Relaxed structures from a DFT study of Na on Sr's site in SrTiO3 (Pm-3m)

They can include metastable forms and reference structures, such as a clean host or a free molecule. Learned potentials proposed many of the starting structures, and made any amorphous part.

A periodic cell (NaO36Sr11Ti12, charge -1), relaxed in r2SCAN:
60
Lattice="3.9067 7.8133 3.9067 3.9067 3.9067 -7.8133 -3.9067 7.8133 -3.9067" pbc="T T T"
O 1.835 11.717 -9.85
O 2.014 9.872 -7.807
Sr 0.013 11.717 -7.834
O 1.892 13.573 -7.806
O 5.714 11.716 -5.97
Ti 1.978 5.838 -5.89
O 3.901 6.004 -5.897
O 1.821 7.818 -5.95
Ti -1.949 9.749 -5.864
Ti 1.968 9.756 -5.877
O -0.002 9.898 -5.918
Ti 1.976 13.673 -5.876
O 3.906 13.796 -5.923
O 1.83 15.629 -5.943
O -1.812 7.816 -5.778
O 3.905 9.64 -5.8
O -0.002 13.555 -5.797
O 3.904 17.432 -5.776
O 2.041 3.909 -5.728
O 2.075 11.723 -5.747
Na -3.857 7.848 -3.958
O 2.011 5.969 -3.899
Sr 0.011 7.812 -3.918
Sr 3.92 7.817 -3.915
O 1.89 9.668 -3.898
O 5.899 9.841 -3.9
O -1.87 9.889 -3.904
Sr 0.013 11.726 -3.916
Sr 3.932 11.723 -3.908
O 5.773 13.598 -3.901
O 2.019 13.771 -3.9
Sr 3.916 15.622 -3.917
O 1.825 3.91 -2.049
Ti -1.958 5.899 -1.989
Ti 1.965 5.853 -1.964
O -0.005 5.983 -2.002
Ti -1.955 9.78 -1.983
Ti 1.967 9.767 -1.96
Ti 5.893 9.781 -1.979
O 3.905 9.881 -2.008
O 1.838 11.72 -2.045
Ti 1.959 13.687 -1.955
O 0.004 13.769 -2.028
O -0.002 9.647 -1.886
O 3.906 13.56 -1.889
O -1.834 3.901 -1.843
O 2.067 7.816 -1.837
O -1.836 11.714 -1.846
Sr 0.02 3.915 -0.004
O 1.897 5.758 0.006
Sr 0.005 7.819 -0.014
Sr 3.928 7.822 0
O 5.8 9.674 0.006
O 2.015 9.868 0.009
Sr 0.016 11.74 -0.012
Sr 3.915 11.72 -0.015
O 1.924 13.547 0.005
Ti 1.985 5.902 1.958
O 3.906 9.655 2.008
Ti 1.992 9.784 1.959

A periodic cell (NaO36Sr11Ti12, charge -1), relaxed in r2SCAN:
60
Lattice="3.9067 7.8133 3.9067 3.9067 3.9067 -7.8133 -3.9067 7.8133 -3.9067" pbc="T T T"
O 0.003 9.752 -9.742
O 1.966 9.762 -7.818
Sr -0.007 11.719 -7.828
O 1.951 13.688 -7.818
O 0.002 5.864 -5.857
Ti 1.962 5.852 -5.883
O 3.907 5.883 -5.852
O -1.926 7.816 -5.892
O 1.95 7.814 -5.855
Ti -1.968 9.747 -5.855
O 0.004 9.774 -5.874
Ti 1.954 9.77 -5.876
O 3.907 9.763 -5.86
O 1.959 11.722 -5.872
O 0.003 13.677 -5.859
Ti 1.958 13.687 -5.866
O 3.908 13.679 -5.874
O 1.954 15.628 -5.852
O -1.934 5.848 -3.911
O 1.96 5.865 -3.911
Sr -0.009 7.808 -3.915
Sr 3.905 7.815 -3.913
O 5.844 9.739 -3.909
O -1.918 9.79 -3.914
O 1.952 9.773 -3.909
Sr -0.001 11.719 -3.912
Sr 3.917 11.726 -3.913
O 1.964 13.663 -3.912
O 5.829 13.703 -3.909
Sr 3.906 15.629 -3.917
O 0.003 1.978 -1.97
O -1.951 3.913 -1.958
O 1.962 3.91 -1.96
Ti -1.975 5.863 -1.98
O 0.003 5.859 -1.96
Ti 1.945 5.852 -1.959
O 1.954 7.818 -1.955
Ti -1.974 9.745 -1.975
Ti 1.948 9.77 -1.959
O 3.91 9.761 -1.957
Ti 5.87 9.793 -1.968
O 1.967 11.723 -1.954
O 0.004 13.652 -1.985
O -1.919 7.818 -1.927
O 0.005 9.781 -1.947
O 5.837 11.722 -1.936
Ti 1.943 13.687 -1.946
Sr 0.001 3.898 -0.006
O 1.949 5.862 -0.006
Sr -0.001 7.811 -0.007
Sr 3.911 7.816 0.002
O 1.961 9.771 -0.001
O 5.856 9.773 -0.004
Sr -0.004 11.724 -0.008
Sr 3.904 11.72 -0.005
O 1.955 3.91 1.944
O 1.931 7.816 1.928
Ti 1.971 5.864 1.965
Ti 1.97 9.746 1.959
Na 3.901 7.816 3.899

A periodic cell (NaO78Sr25Ti26, charge -1), relaxed in r2SCAN:
130
Lattice="11.72 3.9067 0 0 11.72 -3.9067 3.9067 0 11.72" pbc="T T T"
Ti 1.931 9.786 -1.971
Ti 5.851 9.769 -1.952
Ti 9.766 9.772 -1.955
O 3.904 9.857 -1.976
O 11.716 9.855 -1.979
O 1.876 11.721 -2.008
O 9.672 11.718 -2.015
Ti 9.784 13.693 -1.98
O 7.808 13.76 -1.979
O 2.041 7.814 -1.884
O 7.809 9.677 -1.929
O 5.944 11.72 -1.884
O 11.717 13.562 -1.904
O 1.998 2.044 -0.001
Sr 3.912 3.907 -0.003
Sr 7.83 3.907 -0.004
O 1.921 5.79 -0.001
O 9.717 5.819 0.002
O 5.881 5.929 0
Sr 3.905 7.82 -0.004
Sr 7.815 7.813 -0.004
Sr 11.721 7.801 -0.004
O 5.832 9.699 0.001
O 1.978 9.834 0
O 9.788 9.829 0.003
Sr 3.898 11.722 -0.003
Sr 7.819 11.727 -0.007
Sr 11.717 11.717 -0.005
O 9.735 13.605 0.002
Ti 1.939 1.933 1.933
Ti 5.861 1.956 1.95
O 5.769 3.909 1.886
Ti 9.788 5.842 1.927
Ti 5.871 5.863 1.947
O 3.902 5.952 1.925
O 1.859 7.813 1.886
O 9.672 7.815 1.894
Ti 1.953 9.769 1.949
O 7.811 9.86 1.927
O 5.766 11.719 1.886
Ti 9.765 13.669 1.936
O 11.717 13.765 1.925
O 3.903 1.866 1.983
O 2.037 3.908 2.022
O 9.824 3.907 2.043
O 7.807 5.775 1.981
Ti 1.959 5.852 1.951
O 11.715 5.971 1.954
O 5.943 7.814 2.018
O 3.904 9.675 1.979
O 11.716 9.679 1.979
Ti 5.86 9.772 1.961
Ti 9.769 9.757 1.952
O 2.042 11.718 2.023
O 9.855 11.72 2.023
O 7.811 13.581 1.982
O 1.925 1.886 3.908
O 5.883 2.022 3.908
Sr 3.903 3.904 3.899
Sr 7.812 3.907 3.899
Sr 11.722 3.906 3.889
O 5.828 5.79 3.906
O 1.976 5.926 3.907
O 9.787 5.93 3.91
Sr 3.905 7.821 3.906
Sr 7.809 7.816 3.905
Sr 11.717 7.815 3.902
O 9.74 9.7 3.909
O 5.885 9.83 3.905
Sr 3.905 11.726 3.92
Sr 7.808 11.721 3.906
Sr 11.725 11.726 3.911
O 13.641 13.604 3.908
O 9.793 13.74 3.907
O 3.904 2.044 5.835
O 9.672 3.906 5.796
O 7.81 5.949 5.836
Ti 9.762 5.858 5.845
O 5.771 7.809 5.791
O 13.578 7.811 5.795
O 3.905 9.83 5.814
O 11.717 9.855 5.837
O 9.673 11.718 5.795
Ti 5.857 1.961 5.865
O 5.946 3.905 5.927
O 3.903 5.767 5.886
O 11.716 5.766 5.885
Ti 5.853 5.874 5.856
Ti 13.67 5.865 5.856
O 9.857 7.813 5.933
O 7.813 9.672 5.882
Ti 5.836 9.794 5.88
Ti 9.754 9.767 5.86
Ti 13.667 9.781 5.86
O 5.968 11.717 5.9
O 13.758 11.718 5.925
O 11.717 13.582 5.888
Ti 9.767 13.675 5.852
Ti 13.687 13.699 5.87
O 5.831 1.887 7.811
Sr 3.903 3.91 7.816
Sr 7.808 3.905 7.813
Sr 11.718 3.907 7.803
O 9.737 5.79 7.815
O 5.88 5.927 7.813
O 13.694 5.926 7.815
Sr 3.903 7.834 7.813
Sr 7.808 7.815 7.809
Sr 11.726 7.811 7.818
O 5.859 9.674 7.812
O 13.645 9.702 7.813
O 9.786 9.838 7.815
Sr 7.796 11.725 7.814
Sr 11.718 11.727 7.811
O 9.734 13.604 7.814
O 13.678 13.717 7.815
O 7.811 2.043 9.737
O 5.769 3.906 9.697
O 13.56 3.906 9.682
O 11.716 5.95 9.742
O 9.673 7.813 9.697
O 3.904 1.881 9.777
Ti 5.845 1.945 9.783
O 9.853 3.906 9.838
O 7.809 5.769 9.793
Ti 13.695 5.848 9.777
Ti 5.863 5.865 9.764
Ti 9.777 5.861 9.758
O 13.757 7.815 9.83
Na 3.911 0.021 11.706

A periodic cell (NaO78Sr25Ti26, charge +1), relaxed in r2SCAN:
130
Lattice="11.72 3.9067 0 0 11.72 -3.9067 3.9067 0 11.72" pbc="T T T"
Ti 9.756 9.767 -1.956
O 11.721 9.913 -1.984
O 3.846 10.044 -1.983
O 9.63 11.718 -2.005
Ti 9.819 13.688 -1.97
O 7.798 13.785 -2
Ti 1.952 9.606 -1.933
O 7.798 9.635 -1.926
Ti 5.848 9.791 -1.945
O 6.019 11.721 -1.91
O 11.719 13.512 -1.884
O 2.123 7.833 -1.84
O 1.961 10.04 -0.063
O 2.106 2.147 -0.013
Sr 3.963 3.936 -0.037
Sr 7.803 3.892 -0.027
O 1.906 5.741 0
O 9.649 5.806 -0.002
O 5.899 5.907 0.008
Sr 3.952 7.803 0.035
Sr 7.797 7.818 -0.012
Sr 11.705 7.791 -0.018
O 5.819 9.728 0.001
O 9.793 9.803 0.006
Sr 7.827 11.711 0.011
Sr 11.661 11.692 0.02
O 9.709 13.612 0.006
Sr 3.973 11.72 0.079
O 0.8 0.612 1.7
O 1.91 7.842 1.773
O 5.718 3.899 1.929
Ti 9.641 5.804 1.935
O 11.764 5.796 1.864
O 3.892 5.938 1.911
O 9.869 7.75 1.907
O 7.829 9.728 1.925
O 5.854 11.708 1.918
O 11.716 13.71 1.899
O 3.878 1.681 1.988
Ti 5.931 1.942 1.97
Ti 2.094 2.091 1.977
O 7.79 5.804 2.015
Ti 1.924 5.936 1.951
Ti 5.792 5.855 1.966
O 5.888 7.807 2.001
O 3.9 9.73 1.968
Ti 9.759 9.744 1.96
O 11.728 9.748 1.996
Ti 1.94 9.809 1.96
Ti 5.855 9.758 1.981
O 9.79 11.7 2.007
O 7.808 13.635 2.002
Ti 9.753 13.664 1.953
O 2.019 3.925 2.09
O 9.78 3.902 2.056
O 1.935 1.818 3.885
O 5.881 2 3.906
Sr 7.799 3.884 3.938
O 5.813 5.838 3.918
O 9.805 5.912 3.906
O 1.988 5.999 3.891
Sr 3.905 7.844 3.933
Sr 7.78 7.818 3.929
Sr 11.696 7.834 3.94
O 9.727 9.695 3.907
O 5.888 9.811 3.916
Sr 3.9 11.731 3.936
Sr 7.802 11.717 3.913
Sr 11.695 11.74 3.923
O 13.628 13.568 3.884
O 9.825 13.717 3.901
Sr 3.942 3.943 3.972
Sr 11.66 3.899 3.969
O 13.629 7.82 5.739
O 3.904 1.997 5.825
O 9.71 3.909 5.824
O 7.804 5.93 5.825
Ti 9.759 5.862 5.843
O 3.897 9.839 5.801
O 11.716 9.822 5.821
O 9.695 11.721 5.811
Ti 5.858 1.953 5.908
O 5.903 3.92 5.917
O 3.902 5.81 5.894
O 11.717 5.819 5.889
Ti 5.853 5.87 5.885
Ti 13.67 5.868 5.867
O 5.791 7.843 5.86
O 9.816 7.817 5.91
O 7.803 9.705 5.904
Ti 5.825 9.783 5.909
Ti 9.747 9.763 5.864
Ti 13.661 9.784 5.854
O 5.962 11.739 5.887
O 13.735 11.727 5.939
O 11.717 13.606 5.901
Ti 9.748 13.684 5.856
Ti 13.656 13.686 5.87
O 13.707 3.915 5.988
Na 15.472 15.507 7.588
O 5.803 1.907 7.811
Sr 3.886 3.898 7.812
Sr 7.815 3.896 7.809
Sr 11.7 3.921 7.816
O 9.717 5.832 7.812
O 5.888 5.959 7.824
O 13.711 5.965 7.808
Sr 3.867 7.81 7.799
Sr 7.835 7.791 7.791
Sr 11.716 7.821 7.808
O 13.639 9.698 7.807
O 9.782 9.818 7.816
Sr 7.862 11.717 7.751
Sr 11.722 11.721 7.807
O 9.707 13.642 7.812
O 13.694 13.732 7.813
O 5.815 9.82 7.868
O 7.82 2.046 9.68
O 5.741 3.917 9.651
O 13.563 3.914 9.656
O 11.7 5.992 9.71
O 9.592 7.839 9.732
O 3.904 1.879 9.828
Ti 5.839 1.907 9.833
O 9.854 3.921 9.804
O 7.8 5.75 9.805
Ti 5.855 5.766 9.774
Ti 9.768 5.878 9.752
Ti 13.68 5.857 9.786
O 13.785 7.823 9.831

A periodic cell (NaO78Sr25Ti26, charge -1), relaxed in r2SCAN:
130
Lattice="11.72 3.9067 0 0 11.72 -3.9067 3.9067 0 11.72" pbc="T T T"
O 1.953 7.809 -1.953
Ti 1.932 9.776 -1.972
O 3.909 9.76 -1.951
Ti 5.853 9.764 -1.954
O 7.811 9.764 -1.953
Ti 9.766 9.763 -1.953
O 5.855 11.717 -1.954
O 9.765 11.713 -1.95
O 7.81 13.665 -1.954
Ti 9.779 13.688 -1.972
O 1.979 11.719 -1.927
O 11.72 13.65 -1.929
O 1.98 1.972 -0.001
Sr 3.903 3.9 -0.001
Sr 7.831 3.901 -0.002
O 1.952 5.856 -0.002
O 5.863 5.858 -0.002
O 9.738 5.88 0.001
Sr 3.899 7.815 -0.006
Sr 7.816 7.809 -0.003
Sr 11.719 7.788 -0.003
O 1.958 9.761 0.002
O 5.858 9.765 -0.001
O 9.765 9.76 0.001
Sr 3.902 11.718 -0.002
Sr 7.816 11.722 -0.007
Sr 11.719 11.717 -0.005
O 9.761 13.666 0.001
Ti 1.933 1.93 1.936
Ti 9.78 5.841 1.935
Ti 9.766 13.67 1.948
O 11.718 13.669 1.948
O 3.91 1.957 1.957
Ti 5.857 1.951 1.953
O 1.955 3.909 1.956
O 5.861 3.906 1.953
O 9.742 3.901 1.974
Ti 1.952 5.852 1.951
O 3.905 5.858 1.951
Ti 5.862 5.858 1.95
O 7.808 5.86 1.957
O 11.718 5.878 1.971
O 1.952 7.81 1.953
O 5.858 7.812 1.951
O 9.764 7.812 1.959
Ti 1.952 9.763 1.951
O 3.907 9.764 1.956
Ti 5.86 9.766 1.956
O 7.814 9.765 1.952
Ti 9.767 9.759 1.954
O 11.719 9.762 1.954
O 5.86 11.718 1.956
O 9.766 11.717 1.952
O 7.811 13.67 1.955
O 13.671 15.624 1.951
O 1.953 1.955 3.911
O 5.86 1.951 3.907
Sr 3.899 3.897 3.9
Sr 7.814 3.903 3.901
Sr 11.717 3.902 3.885
O 5.856 5.858 3.905
O 9.764 5.858 3.91
Sr 3.903 7.814 3.907
Sr 7.812 7.81 3.906
Sr 11.72 7.805 3.904
O 5.862 9.76 3.903
O 9.766 9.764 3.908
O 13.671 9.764 3.906
Sr 3.903 11.717 3.925
Sr 7.81 11.718 3.911
Sr 11.724 11.724 3.91
O 9.768 13.669 3.905
O 13.668 13.67 3.903
O 3.905 9.742 5.834
O 5.882 11.716 5.834
O 3.904 1.951 5.86
Ti 5.856 1.95 5.864
O 5.857 3.903 5.858
O 9.763 3.902 5.858
O 3.903 5.859 5.86
Ti 5.855 5.86 5.859
O 7.809 5.855 5.858
Ti 9.765 5.854 5.855
O 11.717 5.856 5.86
Ti 13.671 5.857 5.859
O 5.86 7.807 5.857
O 9.765 7.808 5.861
O 13.671 7.812 5.862
Ti 5.841 9.778 5.875
O 7.814 9.758 5.858
Ti 9.761 9.763 5.862
O 11.719 9.764 5.86
Ti 13.671 9.767 5.86
O 9.764 11.715 5.859
O 13.669 11.716 5.856
Ti 9.765 13.669 5.86
O 11.717 13.668 5.858
Ti 13.687 13.685 5.875
O 5.858 1.954 7.81
Sr 3.903 3.901 7.818
Sr 7.807 3.898 7.819
Sr 11.722 3.901 7.813
O 5.858 5.857 7.811
O 9.764 5.856 7.813
O 13.671 5.859 7.812
Sr 3.903 7.83 7.815
Sr 7.807 7.812 7.814
Sr 11.726 7.806 7.819
O 5.879 9.746 7.813
O 9.764 9.761 7.814
O 13.671 9.768 7.813
Sr 7.79 11.715 7.812
Sr 11.719 11.721 7.815
O 13.652 13.646 7.811
O 9.762 13.67 7.813
Na 15.621 15.623 7.811
O 3.905 1.972 9.75
O 13.648 3.906 9.745
Ti 5.842 1.931 9.783
O 7.815 1.954 9.762
O 5.861 3.907 9.763
O 9.768 3.903 9.765
Ti 13.688 5.838 9.78
O 3.905 5.857 9.765
Ti 5.858 5.855 9.765
O 7.812 5.857 9.765
Ti 9.769 5.855 9.765
O 11.715 5.86 9.762
O 9.766 7.81 9.766
O 13.669 7.814 9.763

A periodic cell (NaO36Sr11Ti12, charge +1), relaxed in HSE06:
60
Lattice="3.9067 7.8133 3.9067 3.9067 3.9067 -7.8133 -3.9067 7.8133 -3.9067" pbc="T T T"
O 0.792 12.387 -9.976
O 2.007 9.96 -7.888
O 1.98 13.581 -7.836
Sr 3.944 15.639 -7.764
Sr -0.035 11.707 -7.716
O 2.015 7.77 -5.969
Ti 1.838 5.824 -5.861
O 3.977 5.82 -5.938
O 0.052 9.786 -5.936
Ti 1.966 9.795 -5.851
Ti 2.002 13.707 -5.854
O 3.941 13.754 -5.897
O 1.894 15.602 -5.929
O 1.976 3.894 -5.773
O 0.01 5.798 -5.806
O -1.847 7.81 -5.827
Ti -1.961 9.741 -5.793
O 3.946 9.7 -5.849
Ti 5.858 9.785 -5.814
O 2.053 11.701 -5.787
O 0.015 13.582 -5.843
Ti 5.905 13.564 -5.795
O 3.929 17.443 -5.804
Sr 0.088 7.815 -3.966
Sr 0.052 3.853 -3.904
O -1.985 5.865 -3.873
O 2.003 5.938 -3.928
Sr 3.913 7.833 -3.857
O 1.935 9.698 -3.929
O 5.896 9.8 -3.919
O -1.78 9.922 -3.938
Sr 3.89 11.707 -3.88
Sr 0.07 11.772 -3.946
O 5.788 13.598 -3.918
O 2.008 13.712 -3.903
Sr 3.874 15.611 -3.869
O 1.928 17.518 -3.926
O 1.856 3.927 -2.042
O -0.044 6.085 -2.01
O 3.902 9.824 -1.998
O 1.855 11.705 -1.975
O 0.014 13.739 -2.013
O 0.022 1.883 -1.901
O -1.794 3.903 -1.873
Ti -1.913 5.666 -1.937
Ti 1.981 5.875 -1.939
O 2.094 7.806 -1.896
O -0.013 9.501 -1.928
Ti 2.049 9.762 -1.912
Ti 5.958 9.808 -1.933
Ti -1.784 9.893 -1.928
O -1.844 11.726 -1.876
Ti 1.877 13.704 -1.906
Sr 0.071 3.87 0.019
O 1.923 5.784 -0.01
Sr 3.966 7.815 -0.009
O 2.003 9.816 0.005
Sr 0.075 7.789 0.059
O 1.896 7.802 1.877
Na 3.81 7.689 3.718

A periodic cell (NaO36Sr11Ti12, charge -1), relaxed in HSE06:
60
Lattice="3.9067 7.8133 3.9067 3.9067 3.9067 -7.8133 -3.9067 7.8133 -3.9067" pbc="T T T"
O 1.888 11.714 -9.809
Sr 0.016 7.809 -7.821
O 1.989 9.829 -7.805
Sr 0.012 11.723 -7.817
O 1.915 13.609 -7.804
Ti 1.989 5.829 -5.899
O 3.9 5.956 -5.873
O 1.873 7.817 -5.911
Ti -1.95 9.743 -5.869
O -0.005 9.847 -5.893
Ti 1.977 9.756 -5.883
O 5.758 11.719 -5.936
Ti 1.982 13.676 -5.882
O 3.9 13.752 -5.894
O 1.873 15.629 -5.914
O 2.006 3.907 -5.766
O -1.854 7.815 -5.81
O 3.902 9.688 -5.817
O 2.027 11.723 -5.789
O -0.007 13.594 -5.816
O 3.901 17.482 -5.793
Sr 0.01 3.913 -3.91
O 1.989 5.925 -3.899
Na -3.873 7.828 -3.933
Sr 0.016 7.815 -3.913
Sr 3.919 7.815 -3.915
O 1.912 9.708 -3.896
O -1.897 9.849 -3.897
O 5.88 9.812 -3.898
Sr 0.01 11.725 -3.914
Sr 3.919 11.726 -3.917
O 5.8 13.631 -3.897
O 1.988 13.737 -3.898
O 1.87 3.909 -2.008
Ti -1.957 5.914 -1.999
O -0.008 5.943 -1.985
Ti 1.967 5.851 -1.969
Ti -1.952 9.785 -1.992
Ti 1.973 9.77 -1.964
Ti 5.901 9.784 -1.992
O 3.904 9.851 -1.988
O 1.873 11.721 -2.006
O -0.002 13.73 -2.01
Ti 1.963 13.692 -1.957
O -1.876 3.895 -1.885
O 2.033 7.815 -1.885
O -0.002 9.689 -1.907
O -1.879 11.716 -1.886
O 3.902 13.597 -1.908
Sr 0.014 3.919 -0.008
O 1.911 5.802 0.006
Sr 0.008 7.821 -0.011
Sr 3.922 7.818 -0.011
O 5.818 9.708 0.013
O 1.995 9.828 0.01
Sr 0.009 11.722 -0.01
O 1.933 13.589 0.006
Ti 1.998 5.911 1.957
O 3.904 9.697 1.986
Ti 2.004 9.787 1.959

A periodic cell (NaO36Sr11Ti12, net moment 1 μB), relaxed in HSE06:
60
Lattice="3.9067 7.8133 3.9067 3.9067 3.9067 -7.8133 -3.9067 7.8133 -3.9067" pbc="T T T"
Ti 1.948 13.658 -9.75
O 0.01 9.669 -9.643
O 2.017 15.661 -9.613
Sr 0.03 7.8 -7.792
O 2.023 9.836 -7.806
Sr 0.019 11.717 -7.811
O 1.892 13.582 -7.813
O 1.878 15.665 -6.007
O 2.016 3.883 -5.855
Ti 1.978 5.841 -5.917
O 3.903 5.96 -5.9
O 1.874 7.814 -5.907
O -0.001 9.847 -5.915
Ti 1.982 9.751 -5.879
O 5.776 11.692 -5.88
Ti 1.979 13.658 -5.858
O 3.903 13.745 -5.926
O -1.856 7.825 -5.788
O 3.9 9.695 -5.803
Ti -1.949 9.757 -5.787
O 2.019 11.733 -5.784
O -0.006 13.617 -5.811
O 2.003 5.885 -3.92
Sr 0.012 7.814 -3.909
Sr 3.875 7.792 -3.922
Na -3.828 7.876 -3.92
O 1.895 9.711 -3.899
O 5.942 9.816 -3.905
O -1.877 9.896 -3.889
Sr 0.046 11.715 -3.922
Sr 3.911 11.725 -3.906
O 5.781 13.664 -3.907
O 2.017 13.784 -3.924
O 0.007 13.723 -2.076
O 1.876 3.906 -2.024
Ti 1.956 5.849 -2.013
Ti -1.976 5.894 -1.982
O -0.007 5.93 -2.014
O -2.01 7.822 -2.012
Ti 1.97 9.773 -1.968
O 3.905 9.834 -1.996
O 1.891 11.721 -2.019
O 0.006 1.889 -1.895
O -1.872 3.897 -1.899
O 2.011 7.804 -1.908
O -0.008 9.714 -1.887
O 3.905 13.594 -1.906
Ti 1.948 13.703 -1.936
Ti 5.885 9.77 -1.844
Sr -0.009 3.907 -0.015
O 1.888 5.788 -0.004
Sr 0.003 7.829 -0.019
Sr 3.912 7.817 -0.003
O 5.795 9.697 0.003
O 2.013 9.793 0.012
Sr 0.036 11.724 0.003
Sr 3.883 11.735 0.003
O 1.911 13.594 -0.002
Ti 1.989 5.873 1.848
Ti 1.994 9.78 1.955

A periodic cell (NaO36Sr11Ti12, charge +1), relaxed in DD-RSH-CAM:
60
Lattice="3.9067 7.8133 3.9067 3.9067 3.9067 -7.8133 -3.9067 7.8133 -3.9067" pbc="T T T"
O 0.794 12.426 -9.955
O 1.998 9.926 -7.89
O 1.993 13.618 -7.844
Sr 3.946 15.638 -7.759
Sr -0.034 11.698 -7.72
O 2.01 7.77 -5.956
Ti 1.838 5.821 -5.863
O 3.98 5.85 -5.92
O 3.945 9.714 -5.857
O 0.051 9.78 -5.931
O 0.017 13.596 -5.856
Ti 2.005 13.699 -5.859
O 3.938 13.734 -5.886
O 1.911 15.599 -5.912
O 1.964 3.893 -5.784
O -1.859 7.808 -5.835
Ti -1.959 9.736 -5.792
Ti 1.967 9.794 -5.849
Ti 5.863 9.791 -5.815
O 2.04 11.702 -5.807
Ti 5.905 13.566 -5.793
O 3.939 17.446 -5.815
Sr 0.095 7.813 -3.966
Sr 0.073 11.776 -3.96
O -1.974 5.852 -3.866
O 1.987 5.92 -3.93
O 1.947 9.711 -3.93
O 5.883 9.786 -3.917
O -1.791 9.921 -3.933
Sr 3.883 11.704 -3.881
O 5.799 13.605 -3.915
O 1.995 13.703 -3.902
Sr 3.862 15.612 -3.868
O 1.936 17.526 -3.923
Sr 3.909 7.838 -3.847
O 1.872 3.926 -2.035
O -0.047 6.053 -2.001
O 3.904 9.809 -1.986
O 1.864 11.7 -1.968
O 0.018 13.728 -1.998
O -1.812 3.887 -1.884
Ti -1.912 5.639 -1.937
Ti 1.987 5.874 -1.943
O 2.075 7.806 -1.914
O -0.022 9.532 -1.935
Ti 2.044 9.757 -1.908
Ti 5.962 9.807 -1.935
Ti -1.787 9.921 -1.937
O -1.845 11.739 -1.892
O 3.919 13.619 -1.918
Ti 1.881 13.701 -1.899
Sr 0.074 3.881 0.014
O 1.937 5.807 -0.014
Sr 3.964 7.812 -0.01
O 1.995 9.795 0.003
Sr 3.964 11.659 0
Sr 0.073 7.786 0.055
O 1.906 7.804 1.891
O 3.929 9.703 1.993
Na 3.816 7.686 3.745

A periodic cell (NaO36Sr11Ti12, charge -1), relaxed in DD-RSH-CAM:
60
Lattice="3.9067 7.8133 3.9067 3.9067 3.9067 -7.8133 -3.9067 7.8133 -3.9067" pbc="T T T"
O 1.939 11.707 -9.762
Sr 0.019 7.818 -7.824
O 1.973 9.789 -7.802
Sr 0.013 11.721 -7.823
O 1.939 13.651 -7.801
Ti 1.988 5.834 -5.894
O 1.913 7.816 -5.874
Ti -1.949 9.746 -5.869
O -0.007 9.806 -5.872
Ti 1.974 9.758 -5.88
O 5.799 11.713 -5.9
Ti 1.98 13.679 -5.877
O 3.898 13.707 -5.876
O 1.913 15.633 -5.878
O 1.963 3.909 -5.805
O 3.901 5.909 -5.85
O -1.901 7.816 -5.846
O 3.898 9.73 -5.839
O 1.983 11.724 -5.825
O -0.007 13.642 -5.838
O 3.901 17.52 -5.817
Sr 0.013 3.912 -3.917
O 1.967 5.888 -3.896
Na -3.864 7.835 -3.939
Sr 0.017 7.817 -3.921
Sr 3.919 7.817 -3.921
O 1.933 9.748 -3.893
O -1.914 9.813 -3.896
O 5.854 9.768 -3.896
Sr 0.012 11.728 -3.915
Sr 3.92 11.726 -3.92
O 1.971 13.703 -3.895
O 5.821 13.667 -3.897
O 1.916 3.91 -1.975
Ti -1.957 5.901 -1.991
O -0.009 5.889 -1.965
Ti 1.966 5.854 -1.965
Ti -1.955 9.779 -1.992
Ti 1.97 9.775 -1.961
O 3.902 9.805 -1.965
Ti 5.897 9.787 -1.986
O 1.918 11.725 -1.973
O -0.005 13.687 -1.989
Ti 1.964 13.694 -1.955
O -1.921 3.887 -1.921
O 1.985 7.818 -1.921
O -0.005 9.735 -1.928
O -1.92 11.711 -1.92
O 3.901 13.642 -1.934
Sr 0.017 3.92 -0.007
O 1.932 5.835 0.008
Sr 0.014 7.82 -0.012
Sr 3.923 7.822 -0.015
O 5.842 9.745 0.015
O 1.967 9.791 0.011
Sr 0.016 11.724 -0.015
O 1.957 13.627 0.01
Ti 1.996 5.902 1.958
Ti 1.997 9.779 1.957
O 3.902 9.75 1.956

A periodic cell (NaO36Sr11Ti12, net moment 1 μB), relaxed in DD-RSH-CAM:
60
Lattice="3.9067 7.8133 3.9067 3.9067 3.9067 -7.8133 -3.9067 7.8133 -3.9067" pbc="T T T"
O 0.007 9.701 -9.654
Ti 1.951 13.666 -9.742
O 1.985 15.666 -9.637
Sr 0.037 7.796 -7.785
O 2.012 9.81 -7.803
Sr 0.031 11.718 -7.801
O 1.907 13.605 -7.817
O 1.906 15.671 -5.99
Ti 1.977 5.825 -5.919
O 3.903 5.931 -5.884
O 1.907 7.814 -5.89
Ti 1.982 9.75 -5.877
O -0.005 9.816 -5.897
O 5.801 11.69 -5.881
Ti 1.978 13.667 -5.859
O 3.899 13.719 -5.911
O 1.984 3.882 -5.849
O -1.887 7.823 -5.808
O 3.903 9.722 -5.81
Ti -1.95 9.76 -5.782
O 1.992 11.734 -5.806
O -0.007 13.645 -5.824
Sr -0.026 3.925 -3.9
O 1.994 5.879 -3.912
Sr 0.013 7.812 -3.911
Sr 3.865 7.774 -3.921
Na -3.788 7.915 -3.911
O 1.913 9.729 -3.899
O 5.935 9.814 -3.905
O -1.897 9.87 -3.895
Sr 0.048 11.71 -3.925
Sr 3.902 11.732 -3.91
O 5.793 13.674 -3.903
O 2.005 13.76 -3.926
O 0.003 13.694 -2.068
O 1.908 3.907 -2.008
Ti 1.954 5.848 -2.021
Ti -1.976 5.891 -1.981
O -0.003 5.897 -2.009
O -1.974 7.82 -1.983
Ti 1.973 9.773 -1.97
O 3.908 9.806 -1.988
O 1.919 11.721 -1.999
O 0.002 1.922 -1.916
O -1.906 3.895 -1.918
O 1.983 7.807 -1.924
O -0.007 9.744 -1.907
O 3.905 13.624 -1.914
Ti 1.944 13.704 -1.934
Ti 5.885 9.769 -1.817
Sr -0.02 3.903 -0.026
O 1.891 5.803 -0.009
Sr -0.003 7.832 -0.03
Sr 3.914 7.816 -0.002
O 5.809 9.709 0.007
O 1.998 9.783 0.009
Sr 0.039 11.714 0.001
O 1.916 13.611 -0.001
Ti 1.984 5.87 1.82
Ti 1.992 9.767 1.954
